Relaxed structures: Co2NiAg

The amount of Cu in Co2NiAg was varied, by putting it in place of one Ni atom (site 2 of 2) in cells of 32 and 16 atoms. In each cell the atoms and the lattice relaxed.

Cu substituting for Ni (site 2 of 2) in Co2NiAg (P3m1), 12.5% Cu, spin-polarized, relaxed in PBEsol (VASP):
{"group": "P3m1", "cell": {"a": 5.163, "c": 16.847}, "sites": [["Ag", "1a", 0, 0, 0.0525], ["Ag", "1a", 0, 0, 0.3236], ["Ag", "3d", 0, 0.5, 0.3236], ["Ag", "3d", 0.5, 0.0001, 0.0526], ["Co", "1a", 0, 0, 0.5715], ["Co", "1c", "2/3", "1/3", 0.1879], ["Co", "1c", "2/3", "1/3", 0.4601], ["Co", "1c", "2/3", "1/3", 0.9153], ["Co", "3d", 0.1664, 0.3329, 0.4603], ["Co", "3d", 0.1668, 0.3336, 0.1881], ["Co", "3d", 0.1685, 0.337, 0.9165], ["Co", "3d", 0.5003, 0.0006, 0.5707], ["Cu", "1a", 0, 0, 0.8015], ["Ni", "1c", "2/3", "1/3", 0.6861], ["Ni", "3d", 0.1686, 0.3372, 0.6853], ["Ni", "3d", 0.5001, 0.0002, 0.8033]]}

Cu substituting for Ni (site 2 of 2) in Co2NiAg (P3m1), 25% Cu, spin-polarized, relaxed in PBEsol (VASP):
16
Lattice="2.5814 0 0 -1.2907 2.2356 0 0 0 33.7952" pbc="T T T"
Ag 0 1.49 0.864
Co 1.291 0.745 3.146
Ag 0 1.49 5.43
Co 1.291 0.745 7.733
Co 0 1.49 9.596
Ni 1.291 0.745 11.519
Cu 0 1.49 13.54
Co 1.291 0.745 15.543
Ag 0 1.49 17.837
Co 1.291 0.745 20.122
Ag 0 1.49 22.407
Co 1.291 0.745 24.71
Co 0 1.49 26.574
Ni 1.291 0.745 28.509
Ni 0 1.49 30.474
Co 1.291 0.745 32.358
